Relaxed structures: Ca3GeN

In Ca3GeN, a fraction x of the Ge atoms was replaced by Si. Every composition used one cell of 10 atoms with 2 of these sites, and the atoms and the lattice relaxed.

Ca3GeN (Pm-3m), relaxed in LDA (our DFT code):
{"group": "Pm-3m", "cell": {"a": 4.692}, "sites": [["Ca", "3c", 0, 0.5, 0.5], ["Ge", "1a", 0, 0, 0], ["N", "1b", 0.5, 0.5, 0.5]]}

Ca3GeN (Pm-3m), relaxed in LAK (VASP):
{"group": "Pm-3m", "cell": {"a": 4.825}, "sites": [["Ca", "3c", 0, 0.5, 0.5], ["Ge", "1a", 0, 0, 0], ["N", "1b", 0.5, 0.5, 0.5]]}

Ca6SiGeN2 (Fm-3m), relaxed in PBEsol (Quantum ESPRESSO):
{"group": "Fm-3m", "cell": {"a": 9.497}, "sites": [["Ca", "24d", 0, 0.25, 0.25], ["Ge", "4b", 0, 0, 0.5], ["N", "8c", 0.25, 0.25, 0.25], ["Si", "4a", 0, 0, 0]]}

Ca6SiGeN2 (Fm-3m), relaxed in LDA (our DFT code):
{"group": "Fm-3m", "cell": {"a": 9.377}, "sites": [["Ca", "24d", 0, 0.25, 0.25], ["Ge", "4b", 0, 0, 0.5], ["N", "8c", 0.25, 0.25, 0.25], ["Si", "4a", 0, 0, 0]]}

Ca6SiGeN2 (Fm-3m), relaxed in LAK (VASP):
{"group": "Fm-3m", "cell": {"a": 9.628}, "sites": [["Ca", "24d", 0, 0.25, 0.25], ["Ge", "4b", 0, 0, 0.5], ["N", "8c", 0.25, 0.25, 0.25], ["Si", "4a", 0, 0, 0]]}

Ca3SiN (Pm-3m), relaxed in r2SCAN (our DFT code):
{"group": "Pm-3m", "cell": {"a": 4.783}, "sites": [["Ca", "3c", 0, 0.5, 0.5], ["N", "1b", 0.5, 0.5, 0.5], ["Si", "1a", 0, 0, 0]]}

Ca3SiN (Pm-3m), relaxed in LDA (our DFT code):
{"group": "Pm-3m", "cell": {"a": 4.685}, "sites": [["Ca", "3c", 0, 0.5, 0.5], ["N", "1b", 0.5, 0.5, 0.5], ["Si", "1a", 0, 0, 0]]}

Ca3SiN (Pm-3m), relaxed in LAK (VASP):
{"group": "Pm-3m", "cell": {"a": 4.803}, "sites": [["Ca", "3c", 0, 0.5, 0.5], ["N", "1b", 0.5, 0.5, 0.5], ["Si", "1a", 0, 0, 0]]}
